Computed properties of Pd2GeSi (P4mm)

Pd2GeSi was built from Ni2GeSi (Pmm2; itself made from NiSi by substitution) by replacing Ni by Pd.

The geometry is from PBEsol (VASP, 500 eV cutoff) under symmetry constraints. Values from the machine-learned potential PET-OMat-S and MS2 (VASP) follow a separate relaxation.

Computing times, on virtual CPUs of a shared server
Method | k-points | One run
PBEsol (VASP) | 11×11×8 | 46 s on 1 CPU
MS2 (VASP) | 11×11×8 | 2.8 min on 2 CPUs
PET-OMat-S | n/a | under 1 s on 1 CPU
One run is the wall time to compute the 4-atom cell from scratch, at fixed geometry with those k-points, plus any analysis of its bands, orbitals and charges, which differs between methods.

The density of states is a broadened average over interpolated bands, and can be 20% or more from the value at the Fermi level itself. The Fermi velocity is from interpolated bands, which at times puts it 10 to 20% too low.

Tetragonal, P4mm (No. 99), with a = 3.395 Å, c = 5.088 Å
Si 1b (1/2, 1/2, 0.834)
Pd 1a (0, 0, 0.666), 1b (1/2, 1/2, 0.341)
Ge 1a (0, 0, 0.159)

Property | Method and value
Formation energy (eV/atom) | PBEsol gives −0.505, PET-OMat-S gives −0.427, MS2 gives −0.439
Volume per atom (Å³) | PBEsol gives 14.66, PET-OMat-S gives 15.29, MS2 gives 14.65
Bulk modulus (GPa) | PET-OMat-S gives 134
Density of states at E_F (states/eV per atom) | PBEsol gives 0.25, MS2 gives 0.25
Highest phonon at Γ (cm⁻¹) | PBEsol gives 304, PET-OMat-S gives 287
Mean Fermi velocity (10⁵ m/s) | PBEsol gives 7.5, MS2 gives 7.6

It has no band gap in PBEsol.

At 0 K, PBEsol finds no imaginary vibration at the zone centre.